Relaxed structures: Al2O3

In Al2O3, every Al atom was replaced by Ga or In. Each began in the structure of Al2O3, and the atoms and the lattice relaxed within its symmetry.

Al2O3 (C2/c), relaxed in PBEsol (VASP):
{"group": "C2/c", "cell": {"a": 8.759, "b": 5.744, "c": 5.101, "beta": 114.23}, "sites": [["Al", "8f", 0.165, 0.0913, 0.5802], ["O", "4e", 0, 0.042, 0.75], ["O", "8f", 0.2145, 0.3904, 0.6513]]}

Al2O3 (C2/c), relaxed in PBE (SIESTA):
{"group": "C2/c", "cell": {"a": 8.84, "b": 5.781, "c": 5.17, "beta": 115.9}, "sites": [["Al", "8f", 0.1668, 0.0922, 0.5828], ["O", "4e", 0, 0.0457, 0.75], ["O", "8f", 0.209, 0.3953, 0.6393]]}

Ga2O3 (C2/c), relaxed in PBEsol (VASP):
{"group": "C2/c", "cell": {"a": 9.26, "b": 5.889, "c": 5.424, "beta": 118.44}, "sites": [["Ga", "8f", 0.1678, 0.0935, 0.5867], ["O", "4e", 0, 0.0473, 0.75], ["O", "8f", 0.2041, 0.4038, 0.6186]]}

Ga2O3 (C2/c), relaxed in PBE (SIESTA):
{"group": "C2/c", "cell": {"a": 9.541, "b": 5.902, "c": 5.561, "beta": 120.37}, "sites": [["Ga", "8f", 0.1687, 0.0947, 0.587], ["O", "4e", 0, 0.0522, 0.75], ["O", "8f", 0.1997, 0.4115, 0.6033]]}

In2O3 (C2/c), relaxed in PBEsol (VASP):
{"group": "C2/c", "cell": {"a": 10.079, "b": 6.581, "c": 5.893, "beta": 115.99}, "sites": [["In", "8f", 0.1628, 0.1033, 0.5971], ["O", "4e", 0, 0.0404, 0.75], ["O", "8f", 0.2093, 0.4091, 0.6147]]}

Ga2O3 (C2/c), held on the lattice of Al2O3, relaxed in PBEsol (VASP):
{"group": "C2/c", "cell": {"a": 8.759, "b": 5.744, "c": 5.101, "beta": 114.23}, "sites": [["Ga", "8f", 0.1673, 0.1035, 0.601], ["O", "4e", 0, 0.0391, 0.75], ["O", "8f", 0.1906, 0.4192, 0.6051]]}

Ga2O3 (C2/c), held on the lattice of Al2O3, relaxed in PBE (SIESTA):
{"group": "C2/c", "cell": {"a": 8.84, "b": 5.78, "c": 5.17, "beta": 115.9}, "sites": [["Ga", "8f", 0.1691, 0.1085, 0.6087], ["O", "4e", 0, 0.0433, 0.75], ["O", "8f", 0.1838, 0.4272, 0.5837]]}
